Crystal record: HfZrSi2Se2 (Imma)

HfZrSi2Se2 was derived from ZrSiTe (P4/nmm) by replacing Te by Se, then replacing 50% of the Zr by Hf in an ordered pattern.

Method
We optimised the atoms and lattice with plane-wave PBEsol in VASP, keeping the symmetry. For comparison we relaxed it with the machine-learned potential PET-OMAD-S+D3(BJ).

Computing times, on virtual CPUs of a shared server
Method | k-points | One run
PBEsol (VASP) | 5×5×5 | 3.5 min on 1 CPU
LAK (VASP) | 5×5×5 | 5.7 min on 2 CPUs
PET-OMAD-S+D3(BJ) | n/a | under 1 s on 1 CPU
One run is the wall time to compute the 12-atom cell from scratch, at fixed geometry with those k-points, plus any analysis of its bands, orbitals and charges, which differs between methods.

Structure
{"space_group": "Imma (No. 74)", "abc_angstrom": [5.048, 5.048, 16.801], "angles": [90, 90, 90], "sites": [["Si", "8g", 0.25, 0.0006, 0.25], ["Hf", "4e", 0, 0.25, 0.1231], ["Zr", "4e", 0, 0.25, 0.6228], ["Se", "4e", 0, 0.75, 0.0608], ["Se", "4e", 0, 0.25, 0.4385]]}

Properties
Method | Formation energy (eV/atom) | Volume per atom (Å³) | Bulk modulus (GPa)
PBEsol | −1.130 | 17.84 | n/a
PET-OMAD-S+D3(BJ) | −1.218 | 17.11 | 126

It has no band gap in PBEsol.

Stability
At 0 K, PET-OMAD-S+D3(BJ) finds no imaginary vibration in a supercell of 48 atoms.